Relaxed structures: BiInO3

Shear strain was applied to BiInO3 between [1-100] and [11-20]. The strain is the decrease of the right angle between them, in hundredths of a radian. Only the atoms relaxed in the strained cells.

BiInO3 (R32), +0.75% shear strain between [1-100] and [11-20], relaxed in PBEsol (VASP):
10
Lattice="1.6831 2.9026 5.0358 -3.3444 -0.0125 5.0358 1.6613 -2.8901 5.0358" pbc="T T T"
In -0.001 -0.002 1.607
O 1.676 1.315 5.037
Bi 0.001 0.003 5.907
O -1.594 -0.925 7.554
O 1.595 -0.916 7.554
O 0.009 1.841 7.554
Bi 0.001 -0.003 9.201
O -0.31 -2.106 10.071
O 1.968 0.803 10.071
In -0.001 0.002 13.501

BiInO3 (R32), +1.5% shear strain between [1-100] and [11-20], relaxed in PBEsol (VASP):
10
Lattice="1.6939 2.9089 5.0358 -3.3444 -0.0251 5.0358 1.6505 -2.8838 5.0358" pbc="T T T"
In -0.003 -0.004 1.607
O 1.68 1.321 5.037
Bi 0.002 0.006 5.907
O -1.593 -0.93 7.554
O 1.596 -0.911 7.553
O 0.018 1.841 7.554
Bi 0.002 -0.006 9.201
O -0.322 -2.109 10.071
O 1.966 0.813 10.071
In -0.002 0.005 13.501

BiInO3 (R32), +2.25% shear strain between [1-100] and [11-20], relaxed in PBEsol (VASP):
10
Lattice="1.7048 2.9152 5.0358 -3.3444 -0.0376 5.0358 1.6396 -2.8775 5.0358" pbc="T T T"
In -0.004 -0.007 1.607
O 1.684 1.327 5.038
Bi 0.003 0.009 5.907
O -1.592 -0.935 7.554
O 1.597 -0.906 7.553
O 0.027 1.841 7.554
Bi 0.003 -0.009 9.201
O -0.335 -2.112 10.07
O 1.965 0.822 10.071
In -0.004 0.007 13.501
